Relaxed structures: Ag

The outermost plane of Ag on both faces of a (001) film of Ag was replaced by Cu, Ir or Au. The film has 5 atoms in its cell. They relaxed, at the in-plane lattice that an earlier step gave it.

A (001) film of Ag, about 10 Å thick, with Cu for the outermost Ag, relaxed in PBE (Quantum ESPRESSO):
5
Lattice="2.9334 0 0 0 2.9334 0 0 0 21.2158" pbc="T T F"
Cu 1.467 1.467 6.836
Ag 0 0 8.518
Ag 1.467 1.467 10.608
Ag 0 0 12.697
Cu 1.467 1.467 14.38

A (001) film of Ag, about 10 Å thick, with Ir for the outermost Ag, spin-polarized, relaxed in PBE (Quantum ESPRESSO):
5
Lattice="2.9334 0 0 0 2.9334 0 0 0 21.2158" pbc="T T F"
Ir 1.467 1.467 6.6
Ag 0 0 8.54
Ag 1.467 1.467 10.608
Ag 0 0 12.676
Ir 1.467 1.467 14.615
